Relaxed structures from a DFT study of interstitial P in Pb2ZrTiO6 (R3m)

They can include metastable forms and reference structures, such as a clean host or a free molecule. Learned potentials proposed many of the starting structures, and made any amorphous part.

A periodic cell (O78PPb26Ti13Zr13, charge +5), relaxed in r2SCAN:
131
Lattice="11.4679 -3.3105 4.7477 8.6009 1.6552 -9.4954 2.867 8.2762 9.4954" pbc="T T T"
O 9.967 2.395 -7.573
Ti 8.558 1.68 -6.233
O 12.908 0.746 -5.305
O 7.164 0.829 -5.278
O 10.03 0.835 -5.302
O 15.738 0.801 -5.3
O 8.57 3.308 -5.288
Pb 19.937 -1.604 -4.782
Pb 11.386 3.37 -4.827
Zr 11.407 -0.017 -3.889
Zr 8.602 4.999 -3.865
Zr 17.137 0.045 -3.839
O 12.973 -0.892 -2.86
O 18.705 -0.873 -2.862
O 11.569 1.717 -2.859
O 10.123 4.039 -2.864
O 15.688 -0.904 -2.833
O 5.773 1.745 -2.848
O 17.207 1.768 -2.835
O 7.099 4.097 -2.847
O 12.865 4.051 -2.804
Pb 14.053 1.752 -2.638
Pb 8.505 1.716 -2.469
Pb 11.381 6.844 -2.52
Ti 14.298 -1.674 -1.503
Ti 5.712 3.3 -1.525
Ti 11.437 3.349 -1.522
Ti 17.21 3.327 -1.527
O 2.88 -0.019 -0.555
O 12.904 2.443 -0.563
O 7.181 2.48 -0.571
O 18.671 2.502 -0.575
O 12.936 7.351 -0.567
O 10.068 7.487 -0.566
O 14.249 -0.081 -0.478
O 8.647 -0.015 -0.546
O 10.087 2.417 -0.531
O 4.295 2.5 -0.537
O 15.821 2.588 -0.478
O 11.456 4.88 -0.448
Pb 11.238 0.129 -0.274
Pb 14.165 5.156 -0.252
Pb 17.307 -0.04 -0.053
Pb 8.42 5.063 -0.131
Pb 5.633 -0.041 -0.04
Zr 14.47 1.587 0.613
Zr 2.795 1.633 0.849
Zr 17.168 6.585 0.829
Zr 8.509 1.596 0.868
Zr 11.47 6.698 0.87
O 8.661 3.401 1.836
Pb 10.928 3.616 1.788
O 15.686 5.547 1.82
O 11.638 -1.466 1.85
O 4.32 0.666 1.88
O 15.853 0.746 1.863
O 7.05 0.75 1.914
O 10.165 0.796 1.857
O 2.969 3.377 1.896
O 20.104 3.42 1.893
O 7.262 5.742 1.867
O 9.975 5.702 1.862
O 12.999 5.686 1.852
O 18.729 5.757 1.881
O 11.483 8.384 1.913
O 14.087 3.123 2.143
O 12.941 1.115 2.153
Pb 8.33 -1.694 2.264
Pb 14.335 -1.633 2.299
Pb 17.24 3.314 2.306
Pb 5.688 3.371 2.329
Pb 8.517 8.381 2.303
Pb 14.235 8.473 2.26
P 12.981 2.426 3.093
Ti 11.378 -0.13 3.158
Ti 20.072 5.007 3.243
Ti 14.422 5.075 3.152
Ti 5.667 0.009 3.252
Ti 8.555 5.01 3.284
O 11.785 1.788 4.003
O 12.951 3.787 4.001
O 10.069 -0.764 4.237
O 12.889 -0.833 4.182
O 5.704 1.611 4.229
O 17.177 1.628 4.216
O 4.299 4.146 4.205
O 7.17 4.104 4.169
O 10.04 4.148 4.166
O 15.774 4.124 4.161
O 18.676 4.075 4.169
O 14.273 6.52 4.233
O 8.622 6.623 4.203
O 20.082 6.632 4.196
Pb 8.483 1.697 4.689
Pb 5.63 6.683 4.659
Pb 11.349 6.708 4.673
Pb 17.174 6.718 4.717
Pb 14.664 1.486 4.917
Zr 5.693 3.348 5.621
Zr 11.437 3.345 5.635
Zr 17.213 3.392 5.615
Zr 8.551 8.274 5.638
O 10.016 2.345 6.558
O 13.018 2.419 6.617
O 7.291 2.478 6.603
O 11.571 5.067 6.598
O 17.246 5.069 6.649
O 4.333 7.345 6.64
O 10.117 7.38 6.626
O 15.753 2.389 6.657
O 5.788 5.051 6.664
O 7.051 7.411 6.661
O 12.818 7.42 6.676
Pb 11.375 0.05 7.038
Pb 8.478 4.974 7.014
Pb 14.251 5.016 7.032
Ti 14.278 1.692 8.037
Ti 11.419 6.624 7.975
Ti 5.709 6.651 7.959
O 12.933 0.771 8.946
O 8.705 3.333 8.866
O 15.804 5.679 8.921
O 7.144 5.756 8.94
O 10.054 5.781 8.948
O 12.923 5.812 8.927
O 18.638 5.786 8.942
O 14.334 3.295 8.979
Pb 11.408 3.354 9.429
Zr 14.307 5.036 10.344
O 12.86 4.089 11.396
O 8.662 6.657 11.373

A periodic cell (O36PPb12Ti6Zr6, charge +5), relaxed in r2SCAN:
61
Lattice="5.7339 -6.621 -4.7477 -2.867 8.2762 -4.7477 5.7339 6.621 4.7477" pbc="T T T"
O 4.144 2.496 -7.568
O 1.374 2.781 -7.262
Ti 2.952 1.581 -6.315
P 1.304 4.073 -6.302
O 2.525 3.443 -5.417
O 1.376 5.451 -5.422
O 7.13 5.639 -5.336
O 4.309 5.774 -5.304
O 5.728 -1.665 -5.212
O 4.244 0.825 -5.249
Pb 3.03 -1.461 -4.882
Pb 5.861 3.467 -4.862
Zr 8.598 5.125 -3.899
Zr 5.758 0.117 -3.836
Zr 2.924 5.032 -3.85
O 4.311 3.99 -2.877
O 2.727 6.744 -2.863
O 8.385 6.881 -2.896
O 4.193 9.05 -2.863
Pb 6.249 -2.937 -2.804
O 4.244 -0.923 -2.821
O 7.255 -0.857 -2.789
O 5.801 1.783 -2.787
O 1.344 4.105 -2.804
O 7.081 4.149 -2.844
O 1.508 9.132 -2.756
Pb 8.508 1.938 -2.614
O 3.103 -3.483 -2.527
Pb 2.9 1.902 -2.489
Pb 0.23 6.609 -2.438
Pb 5.783 6.692 -2.428
Ti 8.684 -1.591 -1.474
Ti 2.8 -1.532 -1.542
Ti 5.702 3.366 -1.513
Ti 2.888 8.334 -1.508
Ti 0.034 3.361 -1.437
O 5.601 4.998 -0.572
O 1.405 2.413 -0.537
O 4.302 2.467 -0.544
O 10.073 2.465 -0.465
O 7.142 2.556 -0.502
O 7.212 7.385 -0.526
O 1.449 7.452 -0.53
O 4.31 7.493 -0.492
O 4.282 12.455 -0.537
O 2.938 -0.085 -0.444
O 8.763 -0.09 -0.366
O 2.946 9.893 -0.404
Pb 0.064 0.23 -0.22
Pb 5.686 0.107 -0.077
Pb 3.004 5.089 -0.103
Pb 5.359 9.763 0.188
Zr 8.486 1.629 0.681
Zr 2.897 1.637 0.895
Zr 5.788 6.602 0.856
O 2.797 3.432 1.852
O 7.272 5.588 1.884
O 5.669 8.362 1.908
O 4.3 5.669 1.956
O 4.295 10.694 1.957
Pb 5.709 3.38 2.266

A periodic cell (O36PPb12Ti6Zr6, charge +3), relaxed in r2SCAN:
61
Lattice="5.7339 -6.621 -4.7477 -2.867 8.2762 -4.7477 5.7339 6.621 4.7477" pbc="T T T"
P 2.723 1.547 -8.223
O 3.989 2.29 -7.591
Ti 2.914 1.649 -5.743
O 7.114 5.729 -5.273
O 5.714 -1.678 -5.198
O 2.873 3.337 -5.166
O 4.339 5.748 -5.204
O 1.445 5.877 -5.229
O 4.398 0.863 -5.141
O 1.53 0.825 -4.985
Pb 5.773 3.575 -4.912
Pb 2.939 -1.662 -4.795
Zr 8.631 4.975 -3.98
Zr 2.818 4.978 -3.852
Zr 5.84 0.038 -3.798
O 4.176 9.122 -2.864
O 4.202 -0.85 -2.835
O 4.34 4.09 -2.81
O 7.07 4.096 -2.849
O 1.269 4.178 -2.798
O 2.923 6.732 -2.834
O 1.38 8.939 -2.763
O 7.169 -1.015 -2.741
O 5.662 1.711 -2.669
O 8.522 6.793 -2.694
O 7.27 8.905 -2.741
Pb 8.78 1.847 -2.582
Pb 5.446 6.512 -2.609
Pb 5.906 -3.142 -2.513
Pb 3.192 1.75 -2.453
Pb 0.17 6.61 -2.42
Ti 5.842 3.349 -1.551
Ti 2.967 -1.715 -1.543
Ti 8.632 -1.607 -1.479
Ti -0.014 3.41 -1.501
Ti 2.853 8.308 -1.502
Pb 0.378 0.238 -1.184
O 2.734 -0.008 -0.607
O 1.342 2.431 -0.553
O 10.029 2.427 -0.572
O 5.62 5.002 -0.623
O 4.339 7.471 -0.637
O 8.542 -0.039 -0.492
O 1.52 7.355 -0.486
O 4.291 12.418 -0.549
O 4.274 2.5 -0.448
O 7.158 2.606 -0.425
O 2.899 9.877 -0.428
Pb 5.832 0 -0.079
Pb 2.859 4.856 -0.073
Pb 5.67 9.921 -0.104
Zr 5.652 6.568 0.728
Zr 2.918 1.631 0.82
Zr 8.59 1.682 0.796
O 7.169 5.445 1.729
O 5.451 8.485 1.701
O 4.145 5.659 1.847
O 2.689 3.268 1.95
O 8.701 3.314 1.97
O 4.276 10.812 1.998
Pb 5.901 3.385 2.149

A periodic cell (O36PPb12Ti6Zr6, charge +5), relaxed in HSE06:
61
Lattice="5.7339 -6.621 -4.7477 -2.867 8.2762 -4.7477 5.7339 6.621 4.7477" pbc="T T T"
O 3.02 0.126 -7.637
O 4.305 2.558 -7.376
Ti 2.78 1.696 -6.285
O 4.443 5.63 -5.367
O 1.493 5.801 -5.354
O 5.822 -1.621 -5.317
O 4.313 0.806 -5.274
O 7.281 5.905 -5.312
O 2.902 3.184 -5.153
Pb 5.423 3.194 -5.147
Pb 2.83 -1.523 -4.814
Zr 2.861 5.023 -3.987
Zr 5.721 0.021 -3.865
Zr 8.485 4.988 -3.848
O 4.263 -1.032 -2.906
O 4.267 8.995 -2.893
O 7.222 -0.936 -2.787
O 1.472 4.108 -2.796
O 4.355 4.058 -2.773
O 2.932 6.654 -2.764
O 7.242 8.988 -2.845
O 1.533 9.063 -2.826
O 5.654 1.702 -2.722
O 7.115 4.118 -2.672
Pb 5.617 -3.096 -2.581
Pb 2.664 1.915 -2.638
Pb 8.49 1.713 -2.453
Pb -0.313 6.586 -2.541
Pb 5.516 6.888 -2.532
Pb 3.32 11.517 -2.238
Ti 5.761 3.289 -1.758
Ti 8.55 -1.637 -1.526
Ti 2.905 -1.515 -1.539
Ti -0.07 3.288 -1.479
Ti 2.781 8.337 -1.535
Pb 2.415 5.233 -0.757
O 8.763 -0.025 -0.648
O 7.146 2.358 -0.576
O 7.214 7.305 -0.567
O 4.352 7.489 -0.568
O 3.017 10.001 -0.586
O 3.007 0.035 -0.54
O 1.435 2.52 -0.537
O 10.037 2.557 -0.515
O 1.522 7.471 -0.454
O 4.396 12.423 -0.53
O 4.352 2.791 -0.192
O 5.509 4.752 -0.199
Pb 11.266 -0.154 -0.146
Pb 5.638 10.119 -0.052
Pb 5.703 0.161 -0.042
Zr 2.731 1.546 0.805
Zr 8.606 1.698 0.819
P 4.44 4.064 0.804
Zr 5.779 6.797 0.803
O 4.311 5.449 1.649
O 3.224 3.468 1.703
O 7.279 5.805 1.921
O 5.756 8.404 1.947
O 4.406 10.788 1.891
O 8.479 3.338 1.955

A periodic cell (O36PPb12Ti6Zr6, charge +4, net moment 1 μB), relaxed in HSE06:
61
Lattice="5.7339 -6.621 -4.7477 -2.867 8.2762 -4.7477 5.7339 6.621 4.7477" pbc="T T T"
O 4.185 2.425 -7.591
O 1.403 2.753 -7.334
Ti 2.969 1.562 -6.344
P 1.224 3.994 -6.261
O 2.578 3.428 -5.477
O 1.412 5.456 -5.469
O 4.227 0.816 -5.26
O 7.151 5.709 -5.326
O 4.343 5.796 -5.3
O 5.727 -1.706 -5.211
Pb 3.065 -1.526 -4.894
Pb 5.898 3.435 -4.83
Zr 2.912 4.978 -3.893
Zr 8.619 5.103 -3.876
Zr 5.744 0.105 -3.847
O 4.242 -0.912 -2.864
O 4.285 3.952 -2.887
O 7.041 4.201 -2.881
O 2.697 6.686 -2.919
O 8.408 6.827 -2.858
O 4.175 9.027 -2.875
Pb 6.226 -2.952 -2.826
O 7.264 -0.869 -2.846
O 5.873 1.786 -2.836
O 1.351 4.03 -2.82
O 1.482 9.028 -2.834
O 3.142 -3.483 -2.602
Pb 8.547 1.812 -2.526
Pb 2.84 1.904 -2.488
Pb 0.212 6.646 -2.489
Pb 5.833 6.605 -2.41
Ti 2.795 -1.571 -1.542
Ti 8.67 -1.635 -1.466
Ti 5.698 3.329 -1.515
Ti 0.024 3.379 -1.47
Ti 2.85 8.292 -1.527
O 4.326 2.424 -0.567
O 5.624 4.949 -0.592
O 1.413 7.41 -0.586
O 4.304 12.376 -0.557
O 2.934 -0.136 -0.473
O 8.717 -0.043 -0.483
O 1.402 2.414 -0.519
O 10.085 2.426 -0.502
O 7.171 2.554 -0.537
O 4.228 7.411 -0.515
O 7.176 7.384 -0.542
O 2.817 9.863 -0.479
Pb 0.008 0.314 -0.288
Pb 5.659 0.053 -0.064
Pb 3.017 5.119 -0.091
Pb 5.28 9.646 0.149
Zr 8.465 1.605 0.693
Zr 2.882 1.633 0.881
Zr 5.82 6.556 0.866
O 2.829 3.382 1.884
O 7.272 5.527 1.879
O 4.293 5.641 1.904
O 5.741 8.222 2.012
O 4.268 10.725 2.027
Pb 5.693 3.383 2.305

A periodic cell (O36PPb12Ti6Zr6, charge +3), relaxed in HSE06:
61
Lattice="5.7339 -6.621 -4.7477 -2.867 8.2762 -4.7477 5.7339 6.621 4.7477" pbc="T T T"
O 4.203 2.44 -7.601
Ti 2.991 1.698 -6.289
Ti 5.762 6.606 -5.726
O 2.763 3.333 -5.372
O 1.427 5.785 -5.373
O 5.704 -1.702 -5.256
O 4.282 0.936 -5.186
O 4.348 5.785 -5.057
O 7.205 5.788 -5.108
Pb 2.962 -1.654 -4.774
Pb 5.802 3.303 -4.766
Zr 2.788 4.909 -4.002
Zr 5.725 0.032 -3.947
Zr 8.689 5.013 -3.779
O 2.58 6.822 -3.066
O 4.311 3.801 -3.046
O 4.205 -0.843 -2.878
O 1.279 3.984 -2.91
O 7.312 -0.998 -2.786
O 5.818 1.662 -2.797
O 7.085 4.089 -2.814
O 4.136 9.141 -2.792
O 7.222 9.08 -2.829
O 1.417 9.154 -2.789
O 8.524 6.698 -2.695
Pb 5.442 -3.406 -2.559
Pb 3.055 1.742 -2.578
Pb 0.2 6.822 -2.574
Pb 8.804 1.848 -2.503
Pb 6.071 6.729 -2.44
Ti 2.843 -1.632 -1.475
Ti 5.841 3.241 -1.519
Ti 0.035 3.369 -1.461
Ti 2.859 8.387 -1.483
Pb 3.247 5.205 -1.177
O 4.267 2.489 -0.579
O 5.574 4.946 -0.615
O 1.414 7.406 -0.599
O 4.177 7.366 -0.569
O 1.364 2.417 -0.53
O 10.055 2.446 -0.48
O 7.147 2.553 -0.473
O 7.128 7.456 -0.473
O 2.865 9.902 -0.463
O 4.349 12.353 -0.502
O 2.893 -0.055 -0.449
O 8.587 -0.009 -0.371
Pb 5.682 -0.009 -0.073
Pb 0.034 0.259 -0.129
Pb 5.727 9.835 -0.024
Zr 2.895 1.66 0.762
Zr 5.803 6.595 0.818
Zr 8.549 1.661 0.904
P 2.793 4.905 1.274
O 8.638 3.416 1.91
O 7.147 5.639 1.947
O 5.551 8.231 1.911
O 2.81 3.506 1.996
O 4.031 5.616 1.966
O 4.313 10.579 1.984
Pb 5.918 3.293 2.345

A periodic cell (O36PPb12Ti6Zr6, charge +2, net moment 1 μB), relaxed in HSE06:
61
Lattice="5.7339 -6.621 -4.7477 -2.867 8.2762 -4.7477 5.7339 6.621 4.7477" pbc="T T T"
O 4.259 2.401 -7.468
Ti 2.935 1.613 -6.224
O 1.337 5.897 -5.315
O 7.193 5.861 -5.33
O 5.631 -1.69 -5.214
O 2.738 3.271 -5.221
Pb 3.182 -1.744 -5.119
O 4.124 0.745 -5.144
O 4.497 5.706 -5.127
Pb 0.271 3.209 -4.998
Pb 5.856 3.335 -4.907
Zr 5.889 0.066 -4.014
Zr 2.992 4.95 -3.86
Zr 8.61 4.915 -3.869
Pb 5.837 -3.793 -3.079
O 5.659 1.743 -2.881
O 1.239 4.23 -2.901
O 6.933 4.199 -2.887
O 2.755 6.716 -2.859
O 1.492 9.098 -2.861
O 7.299 -0.817 -2.849
O 8.407 6.707 -2.821
O 7.232 9.137 -2.846
O 4.221 3.998 -2.718
Pb 0.311 6.646 -2.658
O 4.281 9.096 -2.691
O 4.312 -0.868 -2.639
Pb 3.158 1.718 -2.551
Pb 8.792 1.623 -2.45
Pb 5.89 6.638 -2.518
P 5.215 -1.659 -1.577
Ti 2.483 -1.632 -1.569
Ti 0.092 3.328 -1.626
Ti 8.516 -1.647 -1.493
Ti 5.792 3.384 -1.519
Ti 2.953 8.305 -1.489
O 1.441 2.577 -0.569
O 7.192 2.564 -0.57
O 1.36 7.49 -0.627
O 7.029 7.56 -0.584
O 2.787 -0.051 -0.514
O 8.652 -0.005 -0.514
O 4.362 2.424 -0.529
O 10.067 2.512 -0.478
O 5.641 4.976 -0.548
O 4.167 7.455 -0.456
O 2.683 9.912 -0.493
O 4.218 12.418 -0.476
Pb 11.184 -0.165 -0.134
Pb 2.999 4.911 -0.053
Pb 5.848 0.41 0.032
Zr 2.84 1.552 0.776
Zr 5.735 6.646 0.827
Zr 8.58 1.773 0.912
O 2.927 3.377 1.873
O 8.619 3.469 1.932
O 4.261 5.762 1.909
O 7.184 5.795 1.937
O 5.64 8.425 1.874
O 4.179 10.722 2.109
Pb 5.405 3.321 2.251

A periodic cell (O36PPb12Ti6Zr6, charge +1), relaxed in HSE06:
61
Lattice="5.7339 -6.621 -4.7477 -2.867 8.2762 -4.7477 5.7339 6.621 4.7477" pbc="T T T"
O 4.28 2.368 -7.647
Ti 2.926 1.647 -6.264
O 2.958 3.351 -5.384
O 1.342 5.612 -5.376
O 4.221 0.823 -5.253
O 7.113 5.713 -5.332
O 4.258 5.949 -5.268
O 5.581 -1.703 -5.121
Pb 5.686 3.382 -4.768
Pb 3.273 8.283 -4.723
Zr 5.89 0.059 -3.945
Zr 8.539 4.984 -3.856
Zr 2.804 5.057 -3.915
O 6.977 4.183 -2.855
O 2.776 6.792 -2.902
O 7.304 9.148 -2.906
O 1.535 9.156 -2.894
O 7.3 -0.776 -2.821
O 5.695 1.785 -2.84
Pb 2.648 2.072 -2.846
O 4.244 4.1 -2.836
O 1.218 4.293 -2.78
O 8.486 6.725 -2.85
O 4.25 -0.767 -2.659
Pb 0.174 6.827 -2.582
Pb 5.683 -3.368 -2.45
Pb 8.787 1.78 -2.496
O 4.361 9.217 -2.46
Pb 5.864 6.582 -2.415
Ti 2.674 -2.022 -1.579
Ti 8.608 -1.629 -1.524
P 4.03 0.329 -1.484
Ti 5.741 3.302 -1.484
Ti -0.025 3.428 -1.439
Ti 2.953 8.349 -1.446
O 8.861 -0.014 -0.592
O 1.448 2.482 -0.628
O 7.202 2.585 -0.553
O 5.785 5.062 -0.624
O 1.371 7.422 -0.622
O 7.141 7.527 -0.563
O 4.27 12.165 -0.571
O 2.878 -0.313 -0.522
O 10.071 2.45 -0.533
O 4.194 7.376 -0.459
O 2.736 9.821 -0.376
O 4.378 2.788 -0.327
Pb 8.612 4.961 -0.176
Pb 11.377 0.142 -0.085
Pb 3.047 5.034 -0.147
Pb 5.648 9.866 -0.039
Zr 8.578 1.6 0.864
Zr 2.828 1.76 0.86
Zr 5.801 6.578 0.903
O 8.721 3.423 1.762
O 4.288 5.575 1.823
O 7.276 5.656 1.899
O 5.658 8.342 1.889
O 2.783 3.373 1.956
O 4.237 10.653 1.995
Pb 5.453 3.23 2.19

A periodic cell (O36PPb12Ti6Zr6, net moment 1 μB), relaxed in HSE06:
61
Lattice="5.7339 -6.621 -4.7477 -2.867 8.2762 -4.7477 5.7339 6.621 4.7477" pbc="T T T"
O 4.213 2.622 -7.428
Ti 2.937 1.68 -6.177
P 4.551 5.027 -5.769
O 1.48 5.738 -5.385
O 7.336 5.932 -5.408
O 5.702 -1.656 -5.274
O 4.263 0.814 -5.252
O 2.537 3.035 -5.016
Pb 3.001 -1.609 -4.831
Pb 6.102 2.969 -4.839
Pb 0.059 3.344 -4.841
O 4.423 6.258 -4.707
Zr 2.824 4.923 -3.862
Zr 8.641 4.988 -3.915
Zr 5.874 -0.113 -3.83
O 4.246 -0.883 -2.873
O 5.698 1.711 -2.883
O 1.175 4.237 -2.876
O 6.993 4.179 -2.903
O 8.545 6.754 -2.908
O 4.185 8.977 -2.902
O 2.59 6.707 -2.798
O 1.489 9.136 -2.836
O 7.212 9.118 -2.828
Pb 5.302 -3.349 -2.741
O 7.257 -0.919 -2.696
O 4.169 4.009 -2.708
Pb 3.16 1.71 -2.591
Pb 8.874 1.765 -2.495
Pb 5.942 6.562 -2.482
Pb 0.124 6.556 -2.448
Ti 8.821 -1.467 -1.66
Ti 2.962 8.186 -1.553
Ti 2.804 -1.654 -1.47
Ti 0.071 3.309 -1.503
Ti 5.787 3.273 -1.507
O 8.878 0.132 -0.606
O 4.408 2.314 -0.623
O 1.479 2.543 -0.592
O 7.197 2.498 -0.597
O 7.206 7.246 -0.593
O 4.314 7.432 -0.606
O 2.931 -0.086 -0.452
O 10.107 2.53 -0.533
O 5.629 4.871 -0.495
O 1.444 7.444 -0.501
O 2.799 9.887 -0.545
O 4.438 12.349 -0.455
Pb 3.137 4.911 -0.25
Pb 5.544 -0.027 -0.084
Pb 11.355 0.001 -0.005
Zr 2.821 1.644 0.841
Zr 8.511 1.614 0.827
Zr 5.881 6.632 0.863
O 3.305 3.481 1.554
O 4.218 5.912 1.788
O 5.714 8.398 1.846
O 8.634 3.379 1.855
O 7.246 5.717 1.973
O 4.253 10.68 1.958
Pb 5.592 3.163 2.195

A periodic cell (O36PPb12Ti6Zr6, charge -1), relaxed in HSE06:
61
Lattice="5.7339 -6.621 -4.7477 -2.867 8.2762 -4.7477 5.7339 6.621 4.7477" pbc="T T T"
O 4.196 2.651 -7.421
Ti 2.936 1.679 -6.18
P 4.585 5.045 -5.725
O 1.478 5.743 -5.401
O 7.382 5.986 -5.409
O 5.674 -1.654 -5.295
O 4.279 0.827 -5.253
O 2.54 3.046 -5.039
Pb 3.022 -1.631 -4.815
Pb 6.055 2.989 -4.846
Pb 0.04 3.359 -4.831
Pb 8.503 8.239 -4.771
O 4.386 6.312 -4.648
Zr 5.863 -0.08 -3.856
Zr 2.852 4.914 -3.873
Zr 8.623 4.98 -3.912
O 4.195 8.957 -2.953
O 4.214 -0.864 -2.893
O 1.175 4.236 -2.881
O 6.995 4.16 -2.901
O 8.588 6.746 -2.908
O 5.657 1.672 -2.814
O 2.571 6.709 -2.82
O 7.179 9.036 -2.823
O 1.475 9.135 -2.797
Pb 5.458 -3.292 -2.695
O 7.223 -0.896 -2.702
O 4.177 4.005 -2.699
Pb 3.174 1.663 -2.555
Pb 8.844 1.746 -2.496
Pb 0.143 6.519 -2.471
Pb 5.923 6.635 -2.497
Ti 8.799 -1.467 -1.673
Ti 2.808 -1.667 -1.475
Ti 0.058 3.298 -1.508
Ti 5.787 3.27 -1.503
Ti 2.939 8.18 -1.541
O 4.353 7.437 -0.65
O 8.863 0.141 -0.637
O 4.369 2.35 -0.595
O 1.445 2.546 -0.569
O 7.183 2.484 -0.597
O 10.059 2.537 -0.577
O 7.228 7.238 -0.577
O 2.848 9.895 -0.575
O 2.902 -0.074 -0.464
O 5.635 4.863 -0.481
O 1.533 7.351 -0.489
O 4.448 12.349 -0.439
Pb 3.145 4.891 -0.263
Pb 5.641 -0.055 -0.082
Zr 2.843 1.635 0.848
Zr 8.555 1.645 0.846
Zr 5.875 6.628 0.847
O 3.277 3.483 1.574
O 4.19 5.913 1.752
O 5.703 8.396 1.839
O 8.54 3.389 1.865
O 4.262 10.683 1.932
O 7.21 5.725 1.997
Pb 5.617 3.173 2.196

A periodic cell (O36PPb12Ti6Zr6, charge -2, net moment 1 μB), relaxed in HSE06:
61
Lattice="5.7339 -6.621 -4.7477 -2.867 8.2762 -4.7477 5.7339 6.621 4.7477" pbc="T T T"
O 4.196 2.448 -7.39
O 1.505 2.731 -7.359
Ti 2.873 1.708 -6.149
O 7.162 5.565 -5.552
O 5.705 -1.633 -5.254
O 4.174 5.627 -5.327
O 4.134 0.798 -5.164
O 1.357 5.88 -5.201
O 2.714 3.233 -5.024
Pb 5.91 3.412 -4.868
P 5.563 7.976 -4.938
Pb 0.208 3.196 -4.794
Zr 2.935 4.991 -3.855
Zr 8.639 5.009 -3.891
Zr 5.711 0.053 -3.833
O 7.309 -0.824 -2.946
O 0.082 1.887 -2.899
O 6.983 4.243 -2.941
O 2.745 6.836 -2.863
O 5.796 1.812 -2.767
O 1.249 4.312 -2.791
O 8.344 6.747 -2.801
O 1.498 9.279 -2.782
O 4.275 -0.752 -2.696
O 4.3 4.227 -2.631
O 4.254 9.193 -2.564
Pb 2.599 1.492 -2.526
Pb 5.848 -3.175 -2.446
Pb 8.48 1.819 -2.386
Pb 0.142 6.478 -2.435
Pb 5.91 6.539 -2.375
Ti 8.852 -1.751 -1.982
Ti -0.114 3.331 -1.469
Ti 2.857 -1.64 -1.392
Ti 5.664 3.304 -1.446
Ti 2.878 8.273 -1.416
O 1.382 2.514 -0.581
O 5.978 5.059 -0.587
O 1.29 7.521 -0.606
O 2.817 0.056 -0.497
O 7.029 7.547 -0.484
O 4.286 12.5 -0.456
O 10.036 2.502 -0.446
O 4.302 2.588 -0.447
O 7.144 2.647 -0.428
Pb 2.725 4.728 -0.393
O 4.103 7.358 -0.383
O 2.755 9.846 -0.363
Pb 5.641 -0.027 -0.075
Pb 11.229 0.099 -0.018
Pb 8.383 5.128 -0.038
Zr 2.765 1.563 0.901
Zr 5.481 6.544 0.995
Zr 8.597 1.867 1.128
O 4.337 4.819 1.277
O 2.452 3.316 1.817
O 7.204 5.968 1.936
O 8.511 3.663 1.952
O 4.245 10.764 2.041
Pb 5.743 3.112 2.201
O 4.205 6.623 2.683

A periodic cell (O36PPb12Ti6Zr6, charge -3), relaxed in HSE06:
61
Lattice="5.7339 -6.621 -4.7477 -2.867 8.2762 -4.7477 5.7339 6.621 4.7477" pbc="T T T"
O 4.184 2.488 -7.372
O 1.486 2.711 -7.347
Ti 2.86 1.691 -6.149
O 7.152 5.622 -5.536
O 5.706 -1.617 -5.258
O 4.145 5.601 -5.342
O 4.129 0.796 -5.159
O 1.331 5.871 -5.188
O 2.693 3.224 -5.01
Pb 5.93 3.381 -4.855
Pb 0.216 3.208 -4.8
Zr 2.933 4.988 -3.856
Zr 8.639 4.99 -3.87
Zr 5.707 0.049 -3.839
O 7.352 -0.803 -3
O 0.147 1.91 -2.908
O 6.971 4.253 -2.937
O 2.764 6.847 -2.859
O 5.789 1.802 -2.76
O 1.257 4.338 -2.779
O 8.349 6.747 -2.797
O 1.486 9.287 -2.777
O 4.299 -0.778 -2.688
O 4.301 4.229 -2.638
Pb 5.874 -3.212 -2.455
Pb 2.601 1.502 -2.523
O 4.239 9.245 -2.462
Pb 0.142 6.476 -2.437
Pb 5.89 6.54 -2.434
Pb 8.478 1.636 -2.274
Ti 8.9 -1.714 -1.989
Ti -0.111 3.334 -1.483
Ti 2.843 -1.646 -1.399
Ti 5.667 3.307 -1.435
Ti 2.883 8.289 -1.405
O 1.383 2.532 -0.571
O 5.989 5.046 -0.595
O 1.268 7.539 -0.611
O 2.756 0.049 -0.497
O 4.277 2.59 -0.463
O 7.033 7.553 -0.486
O 4.265 12.486 -0.475
O 10.052 2.537 -0.434
O 7.099 2.668 -0.369
Pb 2.718 4.741 -0.387
O 4.09 7.371 -0.371
O 2.704 9.867 -0.349
P 8.313 -0.248 -0.212
Pb 5.632 -0.048 -0.077
Pb 11.175 0.1 -0.053
Pb 8.399 5.069 -0.041
Zr 2.763 1.572 0.9
Zr 5.53 6.535 0.936
Zr 8.581 1.822 1.131
O 4.34 4.817 1.236
O 2.474 3.334 1.822
O 8.505 3.646 1.948
O 7.248 5.957 1.902
O 4.282 10.804 2.036
Pb 5.752 3.119 2.209
O 4.377 6.603 2.622
